Relaxed structures: In7AlN8

In In7AlN8, every N atom was replaced by P or As. Each began in the structure of In7AlN8, and the atoms and the lattice relaxed within its symmetry.

In7AlN8 (P-42m), relaxed in PBE+D3(BJ) (SIESTA):
{"group": "P-42m", "cell": {"a": 4.962, "c": 9.91}, "sites": [["Al", "1a", 0, 0, 0], ["In", "1b", 0.5, 0.5, 0.5], ["In", "1c", 0, 0, 0.5], ["In", "1d", 0.5, 0.5, 0], ["In", "4m", 0, 0.5, 0.2393], ["N", "4n", 0.2274, 0.2274, 0.1093], ["N", "4n", 0.2517, 0.2517, 0.6303]]}

In7AlP8 (P-42m), relaxed in PBE (VASP):
{"group": "P-42m", "cell": {"a": 5.897, "c": 11.793}, "sites": [["Al", "1a", 0, 0, 0], ["In", "1b", 0.5, 0.5, 0.5], ["In", "1c", 0, 0, 0.5], ["In", "1d", 0.5, 0.5, 0], ["In", "4m", 0, 0.5, 0.2448], ["P", "4n", 0.2372, 0.2372, 0.1167], ["P", "4n", 0.2512, 0.2512, 0.6276]]}

In7AlP8 (P-42m), relaxed in PBE+D3(BJ) (SIESTA):
{"group": "P-42m", "cell": {"a": 5.867, "c": 11.731}, "sites": [["Al", "1a", 0, 0, 0], ["In", "1b", 0.5, 0.5, 0.5], ["In", "1c", 0, 0, 0.5], ["In", "1d", 0.5, 0.5, 0], ["In", "4m", 0, 0.5, 0.2445], ["P", "4n", 0.237, 0.237, 0.1164], ["P", "4n", 0.2512, 0.2512, 0.6277]]}

In7AlAs8 (P-42m), relaxed in r2SCAN (VASP):
{"group": "P-42m", "cell": {"a": 6.051, "c": 12.101}, "sites": [["Al", "1a", 0, 0, 0], ["As", "4n", 0.238, 0.238, 0.1172], ["As", "4n", 0.2511, 0.2511, 0.6274], ["In", "1b", 0.5, 0.5, 0.5], ["In", "1c", 0, 0, 0.5], ["In", "1d", 0.5, 0.5, 0], ["In", "4m", 0, 0.5, 0.2451]]}

In7AlAs8 (P-42m), relaxed in PBE (VASP):
{"group": "P-42m", "cell": {"a": 6.128, "c": 12.262}, "sites": [["Al", "1a", 0, 0, 0], ["As", "4n", 0.2379, 0.2379, 0.1171], ["As", "4n", 0.2512, 0.2512, 0.6275], ["In", "1b", 0.5, 0.5, 0.5], ["In", "1c", 0, 0, 0.5], ["In", "1d", 0.5, 0.5, 0], ["In", "4m", 0, 0.5, 0.245]]}

In7AlAs8 (P-42m), relaxed in PBE+D3(BJ) (SIESTA):
{"group": "P-42m", "cell": {"a": 6.087, "c": 12.176}, "sites": [["Al", "1a", 0, 0, 0], ["As", "4n", 0.2378, 0.2378, 0.1169], ["As", "4n", 0.2511, 0.2511, 0.6276], ["In", "1b", 0.5, 0.5, 0.5], ["In", "1c", 0, 0, 0.5], ["In", "1d", 0.5, 0.5, 0], ["In", "4m", 0, 0.5, 0.2448]]}
